Orthorhombic SrNi3In3 from first principles

The starting structure is that of SrAu3In3 (Pmmn), with Au replaced by Ni.

Method
VASP relaxed the atoms and the lattice in PBE, with PBE PAW potentials (Ni_pv, Sr_sv, In_d), a 520 eV cutoff, Gaussian smearing of 0.1 eV and 6×4×3 k-points along the computed cell's own vectors. The spins are collinear and spin–orbit coupling is left out, so no moment has an orbital part. An atom's moment is the part within a sphere round it, so the atoms' moments needn't add up to the cell's.

Computing times, on virtual CPUs of a shared server
Method | k-points | Work | Runs | Total CPU time
PBE (VASP) | 6×4×3 | 1 cell of 14 atoms, relaxed | 6 | 15 h
A total includes any relaxation, mostly from another method's geometry, and further runs for band edges, spin states, other properties or references, whose cells and meshes can differ.

The PBE formation energy is against the pure elements, each relaxed by the same method, and has no fitted corrections. In a test on known compounds, such values lay typically 0.05 eV per atom from measured enthalpies, and over 0.18 in one case of ten. It doesn't show whether the crystal is stable against other compounds.

Results
Net spin moment of the 14-atom cell: PBE gives 0.00 μB
Formation energy: PBE gives −0.186 eV/atom
Volume: PBE gives 19.64 Å³ per atom

In PBE the state given has no atom with a moment of 0.1 μB or more, and no gap or one of under 0.1 eV. Its spins started with sizes of 1.5 μB on Ni. The crystal was first relaxed from a start with parallel spins, and two other patterns of signs were then tried at that geometry. Both ended with much the same moments as the first. An order that wasn't tried may lie lower. The relaxation kept the symmetry of the atoms and their starting spins. Any distortions of under 0.02 Å were then averaged out.

Structure
The crystal is orthorhombic (Pmmn). Its 14-atom cell in fractional coordinates:
a, b, c = 4.219, 7.662, 8.506 Å; α, β, γ = 90°, 90°, 90°
Ni 0 0.7155 0.5673
Ni 0.5 0.7845 0.4327
Ni 0.5 0.5 0.962
Ni 0 0 0.038
Ni 0.5 0.2155 0.4327
Ni 0 0.2845 0.5673
Sr 0.5 0 0.7262
Sr 0 0.5 0.2738
In 0 0.3045 0.8769
In 0.5 0.1955 0.1231
In 0 0.6955 0.8769
In 0 0 0.3765
In 0.5 0.8045 0.1231
In 0.5 0.5 0.6235

Spin moments in μB, in the same order of atoms:
PBE: 0.00 0.00 0.00 0.00 0.00 0.00 0.00 0.00 0.00 0.00 0.00 0.00 0.00 0.00